Relaxed structures: Nb5Pb

In Nb5Pb, every Nb atom was replaced by Hf or Ta. Each began in the structure of Nb5Pb, and the atoms and the lattice relaxed within its symmetry.

Nb5Pb (Cmmm), relaxed in HSEsol:
{"group": "Cmmm", "cell": {"a": 4.642, "b": 13.629, "c": 3.46}, "sites": [["Nb", "2a", 0, 0, 0], ["Nb", "4i", 0, 0.3217, 0], ["Nb", "4j", 0, 0.162, 0.5], ["Pb", "2c", 0, 0.5, 0.5]]}

Hf5Pb (Cmmm), relaxed in r2SCAN:
{"group": "Cmmm", "cell": {"a": 4.387, "b": 14.215, "c": 4.31}, "sites": [["Hf", "2a", 0, 0, 0], ["Hf", "4i", 0, 0.3302, 0], ["Hf", "4j", 0, 0.1737, 0.5], ["Pb", "2c", 0, 0.5, 0.5]]}

Hf5Pb (Cmmm), relaxed in PBEsol:
{"group": "Cmmm", "cell": {"a": 4.336, "b": 14.039, "c": 4.284}, "sites": [["Hf", "2a", 0, 0, 0], ["Hf", "4i", 0, 0.3299, 0], ["Hf", "4j", 0, 0.1727, 0.5], ["Pb", "2c", 0, 0.5, 0.5]]}

Hf5Pb (Cmmm), relaxed in HSE06:
{"group": "Cmmm", "cell": {"a": 4.397, "b": 14.278, "c": 4.337}, "sites": [["Hf", "2a", 0, 0, 0], ["Hf", "4i", 0, 0.33, 0], ["Hf", "4j", 0, 0.1747, 0.5], ["Pb", "2c", 0, 0.5, 0.5]]}

Hf5Pb (Cmmm), relaxed in HSEsol:
{"group": "Cmmm", "cell": {"a": 4.35, "b": 14.145, "c": 4.297}, "sites": [["Hf", "2a", 0, 0, 0], ["Hf", "4i", 0, 0.33, 0], ["Hf", "4j", 0, 0.1743, 0.5], ["Pb", "2c", 0, 0.5, 0.5]]}

Ta5Pb (Cmmm), relaxed in PBEsol:
{"group": "Cmmm", "cell": {"a": 4.631, "b": 13.747, "c": 3.474}, "sites": [["Pb", "2c", 0, 0.5, 0.5], ["Ta", "2a", 0, 0, 0], ["Ta", "4i", 0, 0.3235, 0], ["Ta", "4j", 0, 0.163, 0.5]]}

Ta5Pb (Cmmm), relaxed in HSE06:
{"group": "Cmmm", "cell": {"a": 4.65, "b": 13.767, "c": 3.519}, "sites": [["Pb", "2c", 0, 0.5, 0.5], ["Ta", "2a", 0, 0, 0], ["Ta", "4i", 0, 0.3246, 0], ["Ta", "4j", 0, 0.1629, 0.5]]}

Ta5Pb (Cmmm), relaxed in HSEsol:
{"group": "Cmmm", "cell": {"a": 4.617, "b": 13.673, "c": 3.49}, "sites": [["Pb", "2c", 0, 0.5, 0.5], ["Ta", "2a", 0, 0, 0], ["Ta", "4i", 0, 0.3246, 0], ["Ta", "4j", 0, 0.1628, 0.5]]}

Hf5Pb (Cmmm), held on the lattice of Nb5Pb, relaxed in r2SCAN:
{"group": "Cmmm", "cell": {"a": 4.678, "b": 13.842, "c": 3.497}, "sites": [["Hf", "2a", 0, 0, 0], ["Hf", "4i", 0, 0.3294, 0], ["Hf", "4j", 0, 0.1695, 0.5], ["Pb", "2c", 0, 0.5, 0.5]]}

Hf5Pb (Cmmm), held on the lattice of Nb5Pb, relaxed in PBEsol:
{"group": "Cmmm", "cell": {"a": 4.64, "b": 13.755, "c": 3.454}, "sites": [["Hf", "2a", 0, 0, 0], ["Hf", "4i", 0, 0.3273, 0], ["Hf", "4j", 0, 0.1661, 0.5], ["Pb", "2c", 0, 0.5, 0.5]]}

Hf5Pb (Cmmm), held on the lattice of Nb5Pb, relaxed in HSE06:
{"group": "Cmmm", "cell": {"a": 4.676, "b": 13.731, "c": 3.485}, "sites": [["Hf", "2a", 0, 0, 0], ["Hf", "4i", 0, 0.3327, 0], ["Hf", "4j", 0, 0.1734, 0.5], ["Pb", "2c", 0, 0.5, 0.5]]}

Hf5Pb (Cmmm), held on the lattice of Nb5Pb, relaxed in HSEsol:
{"group": "Cmmm", "cell": {"a": 4.642, "b": 13.628, "c": 3.461}, "sites": [["Hf", "2a", 0, 0, 0], ["Hf", "4i", 0, 0.3316, 0], ["Hf", "4j", 0, 0.1722, 0.5], ["Pb", "2c", 0, 0.5, 0.5]]}
